Relaxed structures: Pd3Au3In2

A uniaxial stress strained Pd3Au3In2 along [001]. Positive strain is tensile. The atoms and the rest of the lattice relaxed, so that the only stress is the imposed one.

Pd3Au3In2 (Pmmm), relaxed in PBEsol (VASP):
{"group": "Pmmm", "cell": {"a": 4.083, "b": 4.113, "c": 7.919}, "sites": [["Au", "1h", 0.5, 0.5, 0.5], ["Au", "2r", 0, 0.5, 0.2465], ["In", "2s", 0.5, 0, 0.2412], ["Pd", "1a", 0, 0, 0], ["Pd", "1c", 0, 0, 0.5], ["Pd", "1f", 0.5, 0.5, 0]]}

Pd3Au3In2 (Pmmm), -0.5% uniaxial strain along [001], relaxed in r2SCAN (VASP):
{"group": "Pmmm", "cell": {"a": 4.132, "b": 4.149, "c": 7.966}, "sites": [["Au", "1h", 0.5, 0.5, 0.5], ["Au", "2r", 0, 0.5, 0.2462], ["In", "2s", 0.5, 0, 0.2409], ["Pd", "1a", 0, 0, 0], ["Pd", "1c", 0, 0, 0.5], ["Pd", "1f", 0.5, 0.5, 0]]}

Pd3Au3In2 (Pmmm), -0.5% uniaxial strain along [001], relaxed in PBEsol (VASP):
{"group": "Pmmm", "cell": {"a": 4.089, "b": 4.124, "c": 7.88}, "sites": [["Au", "1h", 0.5, 0.5, 0.5], ["Au", "2r", 0, 0.5, 0.2466], ["In", "2s", 0.5, 0, 0.2414], ["Pd", "1a", 0, 0, 0], ["Pd", "1c", 0, 0, 0.5], ["Pd", "1f", 0.5, 0.5, 0]]}

Pd3Au3In2 (Pmmm), -1% uniaxial strain along [001], relaxed in r2SCAN (VASP):
{"group": "Pmmm", "cell": {"a": 4.139, "b": 4.161, "c": 7.926}, "sites": [["Au", "1h", 0.5, 0.5, 0.5], ["Au", "2r", 0, 0.5, 0.2463], ["In", "2s", 0.5, 0, 0.2411], ["Pd", "1a", 0, 0, 0], ["Pd", "1c", 0, 0, 0.5], ["Pd", "1f", 0.5, 0.5, 0]]}

Pd3Au3In2 (Pmmm), -1% uniaxial strain along [001], relaxed in PBEsol (VASP):
{"group": "Pmmm", "cell": {"a": 4.095, "b": 4.136, "c": 7.84}, "sites": [["Au", "1h", 0.5, 0.5, 0.5], ["Au", "2r", 0, 0.5, 0.2466], ["In", "2s", 0.5, 0, 0.2415], ["Pd", "1a", 0, 0, 0], ["Pd", "1c", 0, 0, 0.5], ["Pd", "1f", 0.5, 0.5, 0]]}

Pd3Au3In2 (Pmmm), -1.5% uniaxial strain along [001], relaxed in r2SCAN (VASP):
{"group": "Pmmm", "cell": {"a": 4.145, "b": 4.173, "c": 7.886}, "sites": [["Au", "1h", 0.5, 0.5, 0.5], ["Au", "2r", 0, 0.5, 0.2463], ["In", "2s", 0.5, 0, 0.2412], ["Pd", "1a", 0, 0, 0], ["Pd", "1c", 0, 0, 0.5], ["Pd", "1f", 0.5, 0.5, 0]]}

Pd3Au3In2 (Pmmm), -1.5% uniaxial strain along [001], relaxed in PBEsol (VASP):
{"group": "Pmmm", "cell": {"a": 4.102, "b": 4.148, "c": 7.8}, "sites": [["Au", "1h", 0.5, 0.5, 0.5], ["Au", "2r", 0, 0.5, 0.2467], ["In", "2s", 0.5, 0, 0.2417], ["Pd", "1a", 0, 0, 0], ["Pd", "1c", 0, 0, 0.5], ["Pd", "1f", 0.5, 0.5, 0]]}

Pd3Au3In2 (Pmmm), -1.5% uniaxial strain along [001], other dimensions held, relaxed in r2SCAN (VASP):
{"group": "Pmmm", "cell": {"a": 4.125, "b": 4.137, "c": 7.886}, "sites": [["Au", "1h", 0.5, 0.5, 0.5], ["Au", "2r", 0, 0.5, 0.2464], ["In", "2s", 0.5, 0, 0.2413], ["Pd", "1a", 0, 0, 0], ["Pd", "1c", 0, 0, 0.5], ["Pd", "1f", 0.5, 0.5, 0]]}

Pd3Au3In2 (Pmmm), -1.5% uniaxial strain along [001], other dimensions held, relaxed in PBEsol (VASP):
{"group": "Pmmm", "cell": {"a": 4.083, "b": 4.113, "c": 7.8}, "sites": [["Au", "1h", 0.5, 0.5, 0.5], ["Au", "2r", 0, 0.5, 0.2467], ["In", "2s", 0.5, 0, 0.2417], ["Pd", "1a", 0, 0, 0], ["Pd", "1c", 0, 0, 0.5], ["Pd", "1f", 0.5, 0.5, 0]]}
